Relaxed structures: Ba3WO6

In Ba3WO6, every Ba atom was replaced by Ca, Sr or Pb. Each began in the structure of Ba3WO6, and the atoms and the lattice relaxed within its symmetry.

Ba3WO6 (Fm-3m), unstable to distortion according to a learned potential, relaxed in PBEsol (GPAW):
{"group": "Fm-3m", "cell": {"a": 8.829}, "sites": [["Ba", "4b", 0, 0, 0.5], ["Ba", "8c", 0.25, 0.25, 0.25], ["O", "24e", 0, 0, 0.2175], ["W", "4a", 0, 0, 0]]}

Ba3WO6 (Fm-3m), unstable to distortion according to a learned potential, relaxed in LDA (Quantum ESPRESSO):
{"group": "Fm-3m", "cell": {"a": 8.752}, "sites": [["Ba", "4b", 0, 0, 0.5], ["Ba", "8c", 0.25, 0.25, 0.25], ["O", "24e", 0, 0, 0.2183], ["W", "4a", 0, 0, 0]]}

Ca3WO6 (Fm-3m), unstable to distortion according to a learned potential, relaxed in r2SCAN (VASP):
{"group": "Fm-3m", "cell": {"a": 8.198}, "sites": [["Ca", "4b", 0, 0, 0.5], ["Ca", "8c", 0.25, 0.25, 0.25], ["O", "24e", 0, 0, 0.2328], ["W", "4a", 0, 0, 0]]}

Ca3WO6 (Fm-3m), unstable to distortion according to a learned potential, relaxed in PBEsol (GPAW):
{"group": "Fm-3m", "cell": {"a": 8.16}, "sites": [["Ca", "4b", 0, 0, 0.5], ["Ca", "8c", 0.25, 0.25, 0.25], ["O", "24e", 0, 0, 0.2333], ["W", "4a", 0, 0, 0]]}

Sr3WO6 (Fm-3m), unstable to distortion according to a learned potential, relaxed in PBEsol (GPAW):
{"group": "Fm-3m", "cell": {"a": 8.476}, "sites": [["O", "24e", 0, 0, 0.2257], ["Sr", "4b", 0, 0, 0.5], ["Sr", "8c", 0.25, 0.25, 0.25], ["W", "4a", 0, 0, 0]]}

Pb3WO6 (Fm-3m), unstable to distortion according to a learned potential, relaxed in PBEsol (GPAW):
{"group": "Fm-3m", "cell": {"a": 8.557}, "sites": [["O", "24e", 0, 0, 0.2234], ["Pb", "4b", 0, 0, 0.5], ["Pb", "8c", 0.25, 0.25, 0.25], ["W", "4a", 0, 0, 0]]}

Pb3WO6 (Fm-3m), unstable to distortion according to a learned potential, relaxed in LDA (Quantum ESPRESSO):
{"group": "Fm-3m", "cell": {"a": 8.485}, "sites": [["O", "24e", 0, 0, 0.2243], ["Pb", "4b", 0, 0, 0.5], ["Pb", "8c", 0.25, 0.25, 0.25], ["W", "4a", 0, 0, 0]]}

Sr3WO6 (Fm-3m), held on the lattice of Ba3WO6, relaxed in r2SCAN (VASP):
{"group": "Fm-3m", "cell": {"a": 8.86}, "sites": [["O", "24e", 0, 0, 0.2204], ["Sr", "4b", 0, 0, 0.5], ["Sr", "8c", 0.25, 0.25, 0.25], ["W", "4a", 0, 0, 0]]}

Sr3WO6 (Fm-3m), held on the lattice of Ba3WO6, relaxed in PBEsol (GPAW):
{"group": "Fm-3m", "cell": {"a": 8.83}, "sites": [["O", "24e", 0, 0, 0.2207], ["Sr", "4b", 0, 0, 0.5], ["Sr", "8c", 0.25, 0.25, 0.25], ["W", "4a", 0, 0, 0]]}
